Computed properties of CsKTl2O2 (Cm)

CsKTl2O2 was derived from CsRbIn2O2 (Cm) by replacing Rb by K, then replacing In by Tl.

The geometry is from HSE06 (420 eV cutoff) under symmetry constraints. Values from r2SCAN, the machine-learned potential MACE-MPA-0 and r2SCAN+D3(BJ) follow a separate relaxation.

Computing times, on virtual CPUs of a shared Intel Xeon server
Method | k-points | One run
HSE06 | 4×3×4 | 2.1 min on 1 CPU
r2SCAN | 7×4×7 | 3.8 min on 1 CPU
r2SCAN+D3(BJ) | 7×4×7 | 1.9 min on 1 CPU
DD-r2SCANH | 4×2×4 | 2.4 min on 1 CPU
MACE-MPA-0 | n/a | under 1 s on 1 CPU
One run is the wall time to compute the 6-atom cell from scratch, at fixed geometry with those k-points, plus any analysis of its bands, orbitals and charges, which differs between methods. One run of DD-r2SCANH leaves out the run for its permittivity. Semilocal runs correct the energies, forces and stresses of HSE06 for a coarse k-mesh, and a single run's time leaves them out.

Spin-orbit coupling is left out of the properties listed below, though the crystal holds Tl. The HSE06 k-mesh is coarse, which can put its gap about 0.05 eV off.

Property | HSE06 | r2SCAN | MACE-MPA-0 | r2SCAN+D3(BJ)
Band gap (eV) | 2.04 | 1.67 | n/a | 1.69
Formation energy (eV/atom) | −0.889 | −1.079 | −1.030 | −1.108
Volume per atom (Å³) | 27.19 | 26.70 | 27.46 | 25.89
Bulk modulus (GPa) | n/a | n/a | 17 | n/a
Harmonic-mean electron mass (m_e) | n/a | 0.499 | n/a | 0.471
Shear modulus (GPa) | n/a | n/a | 9 | n/a

In HSE06 the gap is indirect. The hybrid DD-r2SCANH in a DFT program disagrees on the band gap, giving 2.82 eV.

At 0 K, HSE06 finds no imaginary vibration at the zone centre.

data_CsKTl2O2
_symmetry_space_group_name_H-M 'Cm'
_symmetry_Int_Tables_number 8
_cell_length_a 14.072
_cell_length_b 3.735
_cell_length_c 6.459
_cell_angle_alpha 90
_cell_angle_beta 106.08
_cell_angle_gamma 90
loop_
_atom_site_label
_atom_site_fract_x
_atom_site_fract_y
_atom_site_fract_z
O1 0.3571 0 0.1279
O2 0.8548 0 0.5434
K1 0.2519 0 0.6947
Tl1 0.4577 0 0.4787
Tl2 0.7565 0 0.1896
Cs1 0.9925 0 0.9972

Cs has 3 O at 2.95 to 3.03 Å; K has 3 O at 2.71 to 2.78 Å; Tl has 3 O at 2.32 to 2.47 Å.